Magnetic moments of Cs4CdCo3F12 (C2)

The starting structure is that of Cs4CdNi3F12 (R-3m), with Ni replaced by Co.

Method
VASP relaxed the atoms and the lattice in PBE+U, with PBE PAW potentials (F, Co, Cd, Cs_sv), a 520 eV cutoff, Gaussian smearing of 0.05 eV, U = 3.32 eV on Co d and 4×4×4 k-points along the computed cell's own vectors. r2SCAN was run once at that geometry, with no U, from the same starting spins. The spins are collinear and spin–orbit coupling is left out, so no moment has an orbital part. An atom's moment is the part within a sphere round it, so the atoms' moments needn't add up to the cell's. In a test, such moments on V to Ni lay typically 0.2 to 0.4 μB from measured ordered moments. In a test, a search of spin orders like the one below ended with antiparallel spins for three in four known antiferromagnets, and with parallel ones for seven in eight ferromagnets.

Computing times, on virtual CPUs of a shared Intel Xeon server
Method | k-points | Work | Runs | Total CPU time
PBE+U (VASP) | 4×4×4 | 1 cell of 20 atoms, relaxed | 14 | 36 h
r2SCAN (VASP) | 4×4×4 | 1 cell of 20 atoms, fixed geometry | 1 | 25 h
A total includes any relaxation, mostly from another method's geometry, and further runs for band edges, spin states, other properties or references, whose cells and meshes can differ.

The relaxed crystal lies within 0.1 Å of the higher symmetry R-3m. In a test of crystals so near a higher symmetry, about one in twenty had stopped over 1 meV per atom short of its minimum. The PBE+U formation energy is against the pure elements, each relaxed by the same method but with no U on Co. It includes the fitted corrections of Wang et al. (2021) that the Materials Project uses: −0.462 eV for each F and −1.638 eV for each Co. In a test on known compounds, such values lay typically 0.05 eV per atom from measured enthalpies, and over 0.18 in one case of ten. It doesn't show whether the crystal is stable against other compounds.

Results
Property | Method and value
Net spin moment of the 20-atom cell | PBE+U gives 3.00 μB, r2SCAN gives 3.00 μB
Formation energy | PBE+U gives −2.666 eV/atom
Volume | PBE+U gives 17.88 Å³ per atom

In PBE+U the state given has antiparallel spins that don't cancel, and a gap at the computed k-points. Its spins started with sizes of 4 μB on Co. The crystal was first relaxed from a start with parallel spins, and two other patterns of signs were then tried at that geometry. The lower lay 314 meV per atom of Co below the first state, so it was relaxed in its turn and was taken further. The first had parallel spins, with a net moment of 9.00 μB for this cell. An order that wasn't tried may lie lower. While the symmetry was kept, the lowest of these states had partly filled d levels and no gap. So it was relaxed again with no symmetry, which lets the d orbitals fill otherwise. That lowered it by 90 meV per atom, and gave the structure and values here. The orders weren't compared again. Any distortions of under 0.02 Å were then averaged out. The crystal started in the space group R-3m and ended in C2. That change may belong to this one state at 0 K, and need not be seen in a sample.

Structure
The crystal is monoclinic (C2). Its 20-atom cell in POSCAR format:
Cs4CdCo3F12
1.0
-6.3473 0 0
3.1737 -5.4942 -0.0021
3.1737 1.8353 10.2538
F Co Cd Cs
12 3 1 4
Direct
0.7686 0.173 0.367
0.7713 0.5998 0.3681
0.909 0.6937 0.1228
0.093 0.3087 0.8757
0.9104 0.2157 0.1242
0.229 0.8294 0.6315
0.0925 0.787 0.8755
0.2284 0.4011 0.6309
0.8039 0.4026 0.6304
0.4304 0.2154 0.123
0.571 0.7867 0.8743
0.1969 0.6013 0.3676
0.8188 0.4118 0.2287
0.1788 0.5906 0.7698
0.0005 0.5012 0.4993
0.9996 0.0012 0.9993
0.4281 0.7168 0.1429
0.7403 0.8713 0.6093
0.569 0.2856 0.8557
0.2601 0.1311 0.3892

Spin moments in μB, in the same order of atoms:
PBE+U: 0.06 0.06 0.02 −0.02 0.02 0.00 −0.02 0.00 0.00 0.02 −0.02 0.06 2.79 −2.78 2.77 0.00 0.00 0.00 0.00 0.00
r2SCAN: 0.07 0.07 0.03 −0.03 0.03 0.00 −0.03 0.01 0.00 0.03 −0.03 0.07 2.75 −2.76 2.75 0.00 0.00 0.00 0.00 0.00